Relaxed structures: NaO4Cl

One point defect at a time was put into NaO4Cl: O vacancy (site 2 of 2); Na vacancy; Cl vacancy. The perfect cell has 36 atoms. Its lattice was held, and the atoms relaxed.

A neutral O vacancy (site 2 of 2) in NaO4Cl (Cmcm), 36-atom cell, relaxed in PBEsol (VASP):
35
Lattice="-7.086 0 0 0 0 -7.1066 -3.543 -9.6382 0" pbc="T T T"
O -3.543 -7.665 -6.503
O -7.086 -4.53 -6.454
Cl -3.543 -2.157 -5.58
O -9.449 -9.405 -5.371
O -4.723 -9.405 -5.371
Cl -3.543 -8.553 -5.352
O -4.734 -3.029 -5.361
O -2.352 -3.029 -5.361
O -8.265 -6.227 -5.262
O -5.908 -6.227 -5.262
Cl -7.086 -5.371 -5.272
Na -3.543 -5.3 -5.296
Na -7.086 -2.203 -5.31
Na -7.086 -8.484 -5.231
O -3.543 -1.118 -4.5
O -3.543 -7.725 -4.157
O -7.086 -4.507 -4.105
O -7.086 -8.367 -2.865
O -3.543 -5.147 -2.912
O -7.086 -1.937 -2.937
Na -3.543 -1.082 -2.19
Na -3.543 -7.476 -1.772
Cl -3.543 -4.258 -1.765
O -4.719 -3.396 -1.789
O -2.367 -3.396 -1.789
Cl -7.086 -1.078 -1.767
O -5.905 -0.225 -1.769
O -1.181 -0.225 -1.769
Cl -7.086 -7.55 -1.659
Na -7.086 -4.267 -1.722
O -8.263 -6.696 -1.637
O -5.909 -6.696 -1.637
O -3.543 -5.082 -0.573
O -7.086 -1.931 -0.592
O -7.086 -8.451 -0.52

A neutral Na vacancy in NaO4Cl (Cmcm), 36-atom cell, spin-polarized, relaxed in PBEsol (VASP):
35
Lattice="-7.086 0 0 0 0 -7.1066 -3.543 -9.6382 0" pbc="T T T"
O -3.543 -7.776 -6.502
O -7.086 -4.476 -6.505
O -3.543 -1.366 -6.511
O -9.446 -9.479 -5.33
O -4.726 -9.479 -5.33
Cl -3.543 -8.645 -5.33
O -8.274 -6.165 -5.33
O -5.898 -6.165 -5.33
Na -3.543 -5.43 -5.33
Cl -7.086 -5.347 -5.33
O -4.726 -3.055 -5.33
O -2.36 -3.055 -5.33
Na -7.086 -2.175 -5.33
Cl -3.543 -2.194 -5.33
O -3.543 -7.776 -4.158
O -7.086 -4.476 -4.155
O -3.543 -1.366 -4.149
O -7.086 -8.29 -2.959
O -3.543 -5.124 -2.949
O -7.086 -1.903 -2.948
Cl -7.086 -7.456 -1.777
Na -3.543 -7.47 -1.777
O -8.267 -6.589 -1.777
O -5.905 -6.589 -1.777
Cl -3.543 -4.264 -1.777
Na -7.086 -4.248 -1.777
O -4.722 -3.413 -1.777
O -2.364 -3.413 -1.777
Cl -7.086 -1.045 -1.777
Na -3.543 -0.963 -1.777
O -5.908 -0.191 -1.777
O -1.178 -0.191 -1.777
O -7.086 -8.29 -0.594
O -3.543 -5.124 -0.605
O -7.086 -1.903 -0.605

A neutral Cl vacancy in NaO4Cl (Cmcm), 36-atom cell, spin-polarized, relaxed in PBEsol (VASP):
35
Lattice="-7.086 0 0 0 0 -7.1066 -3.543 -9.6382 0" pbc="T T T"
O -3.46 -7.618 -6.496
O -7.368 -4.463 -6.474
O -3.998 -2.098 -6.503
O -4.789 -2.943 -5.954
O -4.654 -9.431 -5.512
O -6.03 -6.175 -5.468
Cl -3.507 -8.542 -5.376
Na -3.693 -5.26 -5.429
Na -7.064 -2.094 -5.389
O -9.391 -9.365 -5.344
Cl -7.193 -5.311 -5.302
Na -7.018 -8.71 -5.244
O -8.366 -6.14 -5.112
O -2.439 -2.257 -4.622
O -3.623 -7.762 -4.159
O -6.993 -4.432 -4.158
O -3.06 -1.301 -4.051
O -3.436 -5.156 -3.053
O -7.008 -1.834 -3.008
O -7.104 -8.396 -2.886
O -4.708 -3.447 -1.983
Cl -3.529 -4.294 -1.886
Na -3.519 -7.48 -1.783
Na -7.076 -4.265 -1.76
O -2.355 -3.441 -1.788
Cl -7.056 -1.048 -1.791
O -1.15 -0.198 -1.772
Cl -7.073 -7.563 -1.696
O -5.895 -6.709 -1.709
Na -3.537 -1.115 -1.676
O -5.879 -0.194 -1.699
O -8.248 -6.708 -1.645
O -3.616 -5.153 -0.715
O -7.093 -1.974 -0.669
O -7.043 -8.45 -0.54
